Relaxed structures: BaH2Cu3V2O10

In BaH2Cu3V2O10, one O atom in 20 (site 1 of 4) was replaced by P or S. All runs used one cell of 36 atoms, in which the atoms and the lattice relaxed.

BaH2Cu3V2O10 (C2/m), spin-polarized, not the ground state, relaxed in r2SCAN+D3(BJ):
{"group": "C2/m", "cell": {"a": 10.107, "b": 5.905, "c": 7.837, "beta": 118.12}, "sites": [["Ba", "2a", 0, 0, 0], ["Cu", "2c", 0, 0, 0.5], ["Cu", "4f", 0.25, 0.25, 0.5], ["H", "4i", 0.2369, 0.5, 0.2283], ["O", "4i", 0.162, 0.5, 0.0121], ["O", "4i", 0.2107, 0, 0.6247], ["O", "4i", 0.2169, 0.5, 0.7029], ["O", "8j", 0.0286, 0.2545, 0.3171], ["V", "4i", 0.0805, 0.5, 0.7698]]}

BaH2Cu3V2O10 (C2/m), spin-polarized, not the ground state, relaxed in HSE06:
{"group": "C2/m", "cell": {"a": 10.24, "b": 5.979, "c": 7.909, "beta": 118.86}, "sites": [["Ba", "2a", 0, 0, 0], ["Cu", "2c", 0, 0, 0.5], ["Cu", "4f", 0.25, 0.25, 0.5], ["H", "4i", 0.2373, 0.5, 0.2338], ["O", "4i", 0.1564, 0.5, 0.0078], ["O", "4i", 0.2099, 0, 0.6219], ["O", "4i", 0.2148, 0.5, 0.7105], ["O", "8j", 0.0296, 0.2573, 0.3174], ["V", "4i", 0.0782, 0.5, 0.7697]]}

BaH2Cu3V2O10 (C2/m), spin-polarized, not the ground state, relaxed in r2SCAN0:
{"group": "C2/m", "cell": {"a": 10.136, "b": 5.912, "c": 7.832, "beta": 118.03}, "sites": [["Ba", "2a", 0, 0, 0], ["Cu", "2c", 0, 0, 0.5], ["Cu", "4f", 0.25, 0.25, 0.5], ["H", "4i", 0.2386, 0.5, 0.2337], ["O", "4i", 0.1589, 0.5, 0.0062], ["O", "4i", 0.2099, 0, 0.6231], ["O", "4i", 0.2164, 0.5, 0.7036], ["O", "8j", 0.0278, 0.2573, 0.3178], ["V", "4i", 0.0802, 0.5, 0.7679]]}

P substituting for O (site 1 of 4) in BaH2Cu3V2O10 (C2/m), 1 in 20, spin-polarized, not the ground state, relaxed in r2SCAN:
36
Lattice="0 -6.0044 0 1.25 3.0022 7.0416 -10.4143 0 0.7224" pbc="T T T"
O -2.363 -3.002 0.217
Ba -5.128 -3.002 0.408
O -3.899 0 0.501
V -1.694 -3.002 1.874
H -8.812 -3.002 1.961
V -6.866 0 2.022
O -0.718 -4.398 2.081
O -0.718 -1.606 2.081
H -3.724 0 2.102
O -6.062 -4.536 2.586
O -6.062 -1.468 2.586
O -8.458 0 2.595
O -3.12 -3.002 2.74
O -8.742 -3.002 2.953
O -3.722 0 3.102
Cu -7.082 -3.002 3.805
Cu -9.608 -4.505 3.92
Cu -9.608 -1.5 3.92
Cu -4.583 -1.496 3.921
Cu -4.583 1.496 3.921
Cu -2.113 0 4.227
P -0.077 0 4.553
O -5.463 -3.002 4.757
O -8.136 -1.55 5.104
O -8.136 1.55 5.104
O -3.138 -1.524 5.267
O -3.138 1.524 5.267
O -5.864 0 5.477
O -0.731 -3.002 5.553
H -5.53 -3.002 5.752
V -7.512 0 5.761
V -2.375 -3.002 5.892
H -0.447 0 6.519
O -5.776 -3.002 7.396
O -7.769 0 7.414
Ba -8.822 -3.002 7.495

P substituting for O (site 1 of 4) in BaH2Cu3V2O10 (C2/m), 1 in 20, spin-polarized, not the ground state, relaxed in PBEsol:
36
Lattice="0 -5.9985 0 1.241 2.9993 6.9624 -10.4122 0 0.7272" pbc="T T T"
O -2.373 -2.999 0.195
Ba -5.095 -2.999 0.438
O -3.918 0 0.566
V -1.672 -2.999 1.837
H -8.836 -2.999 1.893
O -0.703 -4.409 2.036
O -0.703 -1.589 2.036
V -6.861 0 1.985
H -3.747 0 2.045
O -6.056 -4.536 2.542
O -6.056 -1.462 2.542
O -8.46 0 2.567
O -3.079 -2.999 2.72
O -8.728 -2.999 2.913
O -3.729 0 3.082
Cu -9.592 -4.494 3.838
Cu -7.056 -2.999 3.765
Cu -9.592 -1.505 3.838
Cu -4.583 -1.494 3.899
Cu -4.583 1.494 3.899
Cu -2.155 0 4.233
P -0.097 0 4.403
O -5.449 -2.999 4.73
O -8.154 -1.548 5.061
O -8.154 1.548 5.061
O -3.114 -1.521 5.244
O -3.114 1.521 5.244
O -5.888 0 5.53
O -0.714 -2.999 5.57
V -7.545 0 5.728
H -5.542 -2.999 5.757
V -2.364 -2.999 5.876
H -0.495 0 6.382
O -5.811 -2.999 7.273
Ba -8.785 -2.999 7.401
O -7.897 0 7.375

P substituting for O (site 1 of 4) in BaH2Cu3V2O10 (C2/m), 1 in 20, spin-polarized, not the ground state, relaxed in r2SCAN+D3(BJ):
36
Lattice="0 -5.9621 0 1.2758 2.9811 7.022 -10.3301 0 0.6674" pbc="T T T"
O -2.344 -2.981 0.209
Ba -5.096 -2.981 0.372
O -3.839 0 0.468
H -8.731 -2.981 1.91
V -1.698 -2.981 1.871
V -6.81 0 1.978
H -3.671 0 2.042
O -0.732 -4.379 2.089
O -0.732 -1.583 2.089
O -6.008 -4.499 2.543
O -6.008 -1.463 2.543
O -8.397 0 2.558
O -3.14 -2.981 2.714
O -8.668 -2.981 2.904
O -3.664 0 3.045
Cu -7.012 -2.981 3.762
Cu -9.525 -4.468 3.88
Cu -9.525 -1.494 3.88
Cu -4.525 -1.484 3.877
Cu -4.525 1.484 3.877
Cu -2.059 0 4.155
P -0.041 0 4.579
O -5.401 -2.981 4.722
O -8.049 -1.542 5.063
O -8.049 1.542 5.063
O -3.072 -1.51 5.217
O -3.072 1.51 5.217
O -5.766 0 5.397
O -0.666 -2.981 5.466
H -5.47 -2.981 5.719
V -7.411 0 5.714
V -2.306 -2.981 5.836
H -0.387 0 6.498
O -5.697 -2.981 7.331
O -7.643 0 7.371
Ba -8.736 -2.981 7.454

S substituting for O (site 1 of 4) in BaH2Cu3V2O10 (C2/m), 1 in 20, spin-polarized, not the ground state, relaxed in r2SCAN:
36
Lattice="0 -5.9361 0 1.2734 2.9681 7.0183 -10.4735 0 0.6974" pbc="T T T"
O -2.399 -2.968 0.259
Ba -5.108 -2.968 0.364
O -4.096 0 0.427
V -1.83 -2.968 1.942
H -8.878 -2.968 1.99
V -6.947 0 2.011
H -3.827 0 1.953
O -0.913 -4.379 2.286
O -0.913 -1.557 2.286
O -6.121 -4.488 2.582
O -6.121 -1.448 2.582
O -8.55 0 2.575
O -3.332 -2.968 2.661
O -8.833 -2.968 2.987
O -3.727 0 2.965
Cu -7.112 -2.968 3.802
Cu -2.01 0 3.78
Cu -4.579 -1.465 3.88
Cu -4.579 1.465 3.88
Cu -9.662 -4.463 3.958
Cu -9.662 -1.473 3.958
S -0.048 0 4.641
O -5.452 -2.968 4.733
O -8.018 -1.5 5.087
O -3.011 -1.493 5.092
O -8.018 1.5 5.087
O -3.011 1.493 5.092
O -5.711 0 5.475
H -5.543 -2.968 5.727
O -0.697 -2.968 5.677
V -2.353 -2.968 5.82
V -7.368 0 5.754
H -0.556 0 6.469
Ba -8.761 -2.968 7.378
O -5.847 -2.968 7.361
O -7.719 0 7.405

S substituting for O (site 1 of 4) in BaH2Cu3V2O10 (C2/m), 1 in 20, spin-polarized, not the ground state, relaxed in PBEsol (doubtful):
36
Lattice="0 -5.9961 0 1.2475 2.998 6.9122 -10.4427 0 0.7198" pbc="T T T"
Ba -5.059 -2.998 0.436
O -3.963 0 0.552
V -1.688 -2.998 1.799
H -8.902 -2.998 1.918
O -0.717 -4.4 2.011
O -0.717 -1.596 2.011
V -6.891 0 1.976
H -3.783 0 2.001
O -6.083 -4.531 2.539
O -6.083 -1.465 2.539
O -8.485 0 2.548
O -3.115 -2.998 2.665
O -8.781 -2.998 2.95
O -3.753 0 3.048
Cu -7.066 -2.998 3.743
Cu -9.632 -4.489 3.852
Cu -9.632 -1.507 3.852
Cu -4.599 -1.495 3.868
Cu -4.599 1.495 3.868
Cu -2.136 0 4.095
S -0.099 0 4.398
O -5.455 -2.998 4.703
O -8.117 -1.53 5.026
O -8.117 1.53 5.026
O -3.112 -1.516 5.168
O -3.112 1.516 5.168
O -0.731 -2.998 5.534
O -5.849 0 5.534
H -5.557 -2.998 5.737
V -7.506 0 5.718
V -2.378 -2.998 5.81
H -0.523 0 6.275
O -1.133 0 7.072
O -5.825 -2.998 7.215
Ba -8.828 -2.998 7.354
O -7.905 0 7.359

S substituting for O (site 1 of 4) in BaH2Cu3V2O10 (C2/m), 1 in 20, spin-polarized, not the ground state, relaxed in r2SCAN+D3(BJ):
36
Lattice="0 -5.8967 0 1.2873 2.9483 6.9909 -10.4259 0 0.6652" pbc="T T T"
O -2.396 -2.948 0.249
Ba -5.093 -2.948 0.351
O -4.072 0 0.421
H -8.83 -2.948 1.945
V -1.817 -2.948 1.922
H -3.8 0 1.916
V -6.911 0 1.98
O -0.901 -4.362 2.258
O -0.901 -1.535 2.258
O -6.085 -4.453 2.549
O -6.085 -1.444 2.549
O -8.508 0 2.553
O -3.312 -2.948 2.65
O -8.781 -2.948 2.945
O -3.696 0 2.93
Cu -1.985 0 3.746
Cu -7.068 -2.948 3.769
Cu -9.611 -4.428 3.918
Cu -9.611 -1.469 3.918
Cu -4.548 -1.453 3.853
Cu -4.548 1.453 3.853
S -0.037 0 4.627
O -5.416 -2.948 4.708
O -7.971 -1.497 5.053
O -2.98 -1.477 5.063
O -7.971 1.497 5.053
O -2.98 1.477 5.063
O -5.665 0 5.428
O -0.666 -2.948 5.626
H -5.512 -2.948 5.704
V -7.321 0 5.716
V -2.32 -2.948 5.785
H -0.54 0 6.428
Ba -8.719 -2.948 7.35
O -5.806 -2.948 7.303
O -7.671 0 7.367
